Relaxed structures: InGaB2N4

One point defect at a time was put into InGaB2N4: B vacancy (site 2 of 2); In-on-B antisite (site 2 of 2). The perfect cell has 32 atoms. Its lattice was held, and the atoms relaxed.

A neutral B vacancy (site 2 of 2) in InGaB2N4 (I-4), 32-atom cell, spin-polarized, relaxed in PBEsol (VASP):
{"group": "I-4", "cell": {"a": 6.094, "c": 15.368}, "sites": [["B", "2b", 0, 0, 0.5], ["B", "2c", 0, 0.5, 0.25], ["B", "2d", 0, 0.5, 0.75], ["B", "8g", 0.2434, 0.7543, 0.3714], ["Ga", "8g", 0.2464, 0.2533, 0.3738], ["In", "4e", 0, 0, 0.2439], ["In", "4f", 0, 0.5, 0.5003], ["N", "8g", 0.0318, 0.294, 0.6878], ["N", "8g", 0.0343, 0.7996, 0.4344], ["N", "8g", 0.0387, 0.7776, 0.9204], ["N", "8g", 0.0398, 0.305, 0.1852]]}

A neutral In-on-B antisite (site 2 of 2) in InGaB2N4 (I-4), 32-atom cell, relaxed in PBEsol (VASP):
{"group": "I-4", "cell": {"a": 6.094, "c": 15.368}, "sites": [["B", "2b", 0, 0, 0.5], ["B", "2c", 0, 0.5, 0.25], ["B", "2d", 0, 0.5, 0.75], ["B", "8g", 0.2336, 0.2454, 0.6322], ["Ga", "8g", 0.2341, 0.2383, 0.3675], ["In", "2a", 0, 0, 0], ["In", "4e", 0, 0, 0.2358], ["In", "4f", 0, 0.5, 0.0037], ["N", "8g", 0.0314, 0.7535, 0.9139], ["N", "8g", 0.0332, 0.2856, 0.6933], ["N", "8g", 0.0399, 0.8033, 0.4343], ["N", "8g", 0.0401, 0.3075, 0.1835]]}
